Relaxed structures: Pd6Ag2B

One point defect at a time was put into Pd6Ag2B: B vacancy; Ag vacancy. The perfect cell has 36 atoms. Its lattice was held, and the atoms relaxed.

A neutral B vacancy in Pd6Ag2B (Fm-3m), 36-atom cell, relaxed in r2SCAN:
{"group": "Pm-3m", "cell": {"a": 8.096}, "sites": [["Ag", "8g", 0.2479, 0.2479, 0.2479], ["B", "3c", 0, 0.5, 0.5], ["Pd", "6e", 0, 0, 0.2471], ["Pd", "6f", 0.255, 0.5, 0.5], ["Pd", "12h", 0, 0.2439, 0.5]]}

A neutral B vacancy in Pd6Ag2B (Fm-3m), 36-atom cell, relaxed in PBEsol:
{"group": "Pm-3m", "cell": {"a": 8.022}, "sites": [["Ag", "8g", 0.2481, 0.2481, 0.2481], ["B", "3c", 0, 0.5, 0.5], ["Pd", "6e", 0, 0, 0.2467], ["Pd", "6f", 0.2556, 0.5, 0.5], ["Pd", "12h", 0, 0.2429, 0.5]]}

A neutral Ag vacancy in Pd6Ag2B (Fm-3m), 36-atom cell, relaxed in r2SCAN:
{"group": "P-43m", "cell": {"a": 8.096}, "sites": [["Ag", "1a", 0, 0, 0], ["Ag", "3c", 0, 0.5, 0.5], ["Ag", "3d", 0, 0, 0.5], ["B", "4e", 0.252, 0.252, 0.748], ["Pd", "12i", 0.0045, 0.2504, 0.2504], ["Pd", "12i", 0.2523, 0.2523, 0.4941]]}

A neutral Ag vacancy in Pd6Ag2B (Fm-3m), 36-atom cell, relaxed in PBEsol:
{"group": "P-43m", "cell": {"a": 8.022}, "sites": [["Ag", "1a", 0, 0, 0], ["Ag", "3c", 0, 0.5, 0.5], ["Ag", "3d", 0, 0, 0.5], ["B", "4e", 0.2519, 0.2519, 0.7481], ["Pd", "12i", 0.0052, 0.2504, 0.2504], ["Pd", "12i", 0.2522, 0.2522, 0.4934]]}
